Relaxed structures: CdNiCl4

Sheets with different numbers of (100) layers were taken from layered CdNiCl4, stacked as in the bulk. Indices refer to the conventional cell of the ordered crystal (C2/m). On the hexagonal axes of the simpler crystal in which Ni and Cd aren't told apart, (100) is of the type {0001}. Each sheet stands free in vacuum, and its atoms and in-plane lattice relaxed.

CdNiCl4 (C2/m), spin-polarized, relaxed in rVV10 (VASP):
{"group": "C2/m", "cell": {"a": 11.53, "b": 3.669, "c": 6.492, "beta": 101.41}, "sites": [["Cd", "2a", 0, 0, 0], ["Cl", "4i", 0.1188, 0, 0.3964], ["Cl", "4i", 0.1267, 0.5, 0.8479], ["Ni", "2d", 0, 0.5, 0.5]]}

A sheet of CdNiCl4 (C2/m), 1 layer, spin-polarized, relaxed in rVV10 (VASP):
6
Lattice="6.4707 0 0 0 3.6622 0 0 0 15.8564" pbc="T T F"
Cl 5.202 1.831 6.489
Cl 2.296 0 6.57
Cd 0 0 7.928
Ni 3.235 1.831 7.928
Cl 4.174 0 9.286
Cl 1.268 1.831 9.368

A sheet of CdNiCl4 (C2/m), 2 layers, spin-polarized, relaxed in rVV10 (VASP):
12
Lattice="6.4762 0 0 0 3.6626 0 0 0 21.5318" pbc="T T F"
Cl 2.296 0 6.542
Cl 5.212 1.831 6.463
Cd 0.002 0 7.907
Ni 3.242 1.831 7.895
Cl 4.177 0 9.249
Cl 1.278 1.831 9.341
Cl 6.333 0 12.191
Cl 3.434 1.831 12.283
Ni 4.369 0 13.636
Cd 1.133 1.831 13.624
Cl 5.316 1.831 14.99
Cl 2.399 0 15.069
